Crystal record: Sb4Se3TeS2 (Pm)

Sb4Se3TeS2 was derived from Sb4Se3Te3 (P2/m; itself made from Sb2Te3 by substitution) by replacing 66.7% of the Te by S in an ordered pattern.

Structure relaxed by PBE+D3(BJ) in the program VASP. Also run on that structure: the hybrid HSE06 (VASP).

Computing times, on virtual CPUs of a shared server
Method | k-points | One run
PBE+D3(BJ) (VASP) | 4×6×3 | 2 min on 1 CPU
HSE06 (VASP) | 2×4×2 | 3.9 min on 2 CPUs
One run is the wall time to compute the 10-atom cell from scratch, at fixed geometry with those k-points, plus any analysis of its bands, orbitals and charges, which differs between methods.

Spin-orbit coupling is left out of the properties listed below, though the crystal holds Sb and Te. The formation energy's elemental references include the S8 molecule.

data_Sb4Se3TeS2
_symmetry_space_group_name_H-M 'Pm'
_symmetry_Int_Tables_number 6
_cell_length_a 6.962
_cell_length_b 4.018
_cell_length_c 9.708
_cell_angle_alpha 90
_cell_angle_beta 104.02
_cell_angle_gamma 90
loop_
_atom_site_label
_atom_site_fract_x
_atom_site_fract_y
_atom_site_fract_z
Se1 0.9987 0 0.0088
Se2 0.296 0.5 0.3559
Se3 0.7162 0.5 0.6515
Sb1 0.6049 0 0.8191
Sb2 0.4095 0 0.1926
Sb3 0.0994 0.5 0.8086
Sb4 0.8899 0.5 0.1958
S1 0.7754 0 0.3453
Te1 0.2013 0 0.617
S2 0.5087 0.5 0.0054

At 0 K, PBE+D3(BJ) finds no imaginary vibration at the zone centre. Its PBE+D3(BJ) energy of mixing from Sb4Se3Te3 and Sb4Se3S3 in the P2/m structure is −6 meV/atom.

Property | PBE+D3(BJ) | HSE06
Band gap (eV) | 0.13 | 0.39
Formation energy (eV/atom) | −0.271 | n/a
Volume per atom (Å³) | 26.35 | n/a
Bulk modulus (GPa) | 37 | n/a
Shear modulus (GPa) | 23 | n/a